Relaxed structures: KYIn2I6

In KYIn2I6, every K atom was replaced by Na, Rb or Ag. Each began in the structure of KYIn2I6, and the atoms and the lattice relaxed within its symmetry.

KYIn2I6 (R3), relaxed in PBEsol (GPAW):
{"group": "R3", "cell": {"a": 8.431, "c": 21.443}, "sites": [["I", "9b", 0.0098, 0.7237, 0.4046], ["I", "9b", 0.0195, 0.3909, 0.2353], ["In", "3a", 0, 0, 0.2934], ["In", "3a", 0, 0, 0.8088], ["K", "3a", 0, 0, 0.0049], ["Y", "3a", 0, 0, 0.4922]]}

KYIn2I6 (R3), relaxed in r2SCAN (VASP):
{"group": "R3", "cell": {"a": 8.61, "c": 21.832}, "sites": [["I", "9b", 0.0188, 0.397, 0.2353], ["I", "9b", 0.058, 0.6748, 0.0732], ["In", "3a", 0, 0, 0.2937], ["In", "3a", 0, 0, 0.8044], ["K", "3a", 0, 0, 0.002], ["Y", "3a", 0, 0, 0.4932]]}

NaYIn2I6 (R3), relaxed in HSE06 (VASP):
{"group": "R3", "cell": {"a": 8.44, "c": 21.419}, "sites": [["I", "9b", 0.0267, 0.6186, 0.2591], ["I", "9b", 0.074, 0.339, 0.0955], ["In", "3a", 0, 0, 0.2032], ["In", "3a", 0, 0, 0.7083], ["Na", "3a", 0, 0, 0.9999], ["Y", "3a", 0, 0, 0.5057]]}

AgYIn2I6 (R3), relaxed in PBEsol (GPAW):
{"group": "R3", "cell": {"a": 8.238, "c": 19.588}, "sites": [["Ag", "3a", 0, 0, 0.9153], ["I", "9b", 0.026, 0.6235, 0.27], ["I", "9b", 0.0677, 0.3367, 0.0923], ["In", "3a", 0, 0, 0.2033], ["In", "3a", 0, 0, 0.7689], ["Y", "3a", 0, 0, 0.5068]]}

AgYIn2I6 (R3), relaxed in r2SCAN (VASP):
{"group": "R3", "cell": {"a": 8.407, "c": 20.358}, "sites": [["Ag", "3a", 0, 0, 0.9172], ["I", "9b", 0.025, 0.6193, 0.2668], ["I", "9b", 0.0697, 0.3406, 0.0936], ["In", "3a", 0, 0, 0.2017], ["In", "3a", 0, 0, 0.7738], ["Y", "3a", 0, 0, 0.5069]]}

AgYIn2I6 (R3), held on the lattice of KYIn2I6, relaxed in HSE06 (VASP):
{"group": "R3", "cell": {"a": 8.614, "c": 22.346}, "sites": [["Ag", "3a", 0, 0, 0.0728], ["I", "9b", 0.0159, 0.401, 0.2242], ["I", "9b", 0.0802, 0.7205, 0.0667], ["In", "3a", 0, 0, 0.2848], ["In", "3a", 0, 0, 0.8014], ["Y", "3a", 0, 0, 0.4874]]}

AgYIn2I6 (R3), held on the lattice of KYIn2I6, relaxed in PBEsol (GPAW):
{"group": "R3", "cell": {"a": 8.431, "c": 21.443}, "sites": [["Ag", "3a", 0, 0, 0.9279], ["I", "9b", 0.0243, 0.6185, 0.2683], ["I", "9b", 0.0621, 0.3433, 0.1064], ["In", "3a", 0, 0, 0.1994], ["In", "3a", 0, 0, 0.7181], ["Y", "3a", 0, 0, 0.5115]]}

AgYIn2I6 (R3), held on the lattice of KYIn2I6, relaxed in r2SCAN (VASP):
{"group": "R3", "cell": {"a": 8.607, "c": 21.858}, "sites": [["Ag", "3a", 0, 0, 0.9284], ["I", "9b", 0.0251, 0.6103, 0.268], ["I", "9b", 0.0712, 0.3443, 0.1062], ["In", "3a", 0, 0, 0.1995], ["In", "3a", 0, 0, 0.719], ["Y", "3a", 0, 0, 0.5114]]}
